Cubic NbPtAl from first principles

NbPtAl was modelled from TaPtAl (F-43m) by replacing Ta by Nb.

We optimised the atoms and lattice with plane-wave r2SCAN in VASP, keeping the symmetry. For comparison we relaxed it with the hybrid HSE12 (VASP) and PBEsol (VASP).

Computing times, on virtual CPUs of a shared AMD EPYC server
Method | k-points | One run
r2SCAN (VASP) | 8×8×8 | not given
PBEsol (VASP) | 8×8×8 | not given
rSCAN (GPAW) | 8×8×8 | 58 s on 2 CPUs
HSE06 (Quantum ESPRESSO) | 5×5×5 | not given
HSE12 (VASP) | 4×4×4 | not given
RPA@r2SCAN (VASP) | n/a | not given
PBEsol+DMFT (w2dynamics) | 18×18×18 | not given
One run is the wall time to compute the 3-atom cell from scratch, at fixed geometry with those k-points, plus any analysis of its bands, orbitals and charges, which differs between methods. Semilocal runs correct the energies, forces and stresses of HSE12 (VASP) for a coarse k-mesh, and a single run's time leaves them out. The RPA's time for a cell covers about twenty starts of its program, on the primitive cell and several k-meshes, which count as one run. DMFT's k-points and times are for primitive cells, which can have fewer atoms, and one run covers its bands and all the iterations of its loop.

Spin-orbit coupling is left out of the properties listed below, though the crystal holds Pt. For the thermal conductivity, force constants were fitted to randomly displaced supercells, with k-meshes of their own, for the phonons' Boltzmann equation with three-phonon, four-phonon and isotope scattering. The crystal is perfect, ordered and at its 0 K volume, and conduction and scattering by electrons are left out. With r2SCAN or PBEsol, half of about 90 measured crystals came within a fifth and nine in ten within a factor of 2, not counting the softest and most anharmonic, for which no value is given. Where no program gave Born charges under r2SCAN, PBEsol's were used, which in eleven tests changed a value by up to 4%. A learned potential lacks long-range dipole forces, and is typically 10 to 25% from DFT. HSE12 is a refit of the screened hybrid HSE06, with more exact exchange.

The crystal is cubic (F-43m). Its primitive cell in extended XYZ format, in Å:
3
Lattice="0 3.0213 3.0213 3.0213 0 3.0213 3.0213 3.0213 0" pbc="T T T"
Al 3.021 3.021 3.021
Nb 0 0 0
Pt 4.532 4.532 4.532

Property | Method and value
Band gap (eV) | r2SCAN gives 0.35, HSE12 gives 0.91, PBEsol gives 0.11
Formation energy (eV/atom) | r2SCAN gives −0.807, PBEsol gives −0.670
Volume per atom (Å³) | r2SCAN gives 18.39, HSE12 gives 18.04, PBEsol gives 18.11
Mean lattice thermal conductivity at 300 K (W/(m K)) | r2SCAN gives 31.9, PBEsol gives 36.2

In r2SCAN the gap is direct; the valence edge is mainly Pt p and Al p; the conduction edge is mainly Nb d. Dynamical mean-field theory (PBEsol+DMFT in w2dynamics; U = 3 eV and J = 0.48 eV on Nb d) describes the paramagnet at 600 K. Such results depend on U and J. The paramagnet is a semimetal, or has a gap too narrow to survive at this temperature. It has no large unscreened d moment.

At 0 K, r2SCAN finds no imaginary vibration at the zone centre. The RPA's numerical error is about 5 meV per atom in a crystal with a clear gap and 15 in one without, or at times three times that, so it doesn't resolve smaller differences. In RPA@r2SCAN (VASP), at the r2SCAN geometry, this crystal's formation energy from the elements is −0.697 eV/atom.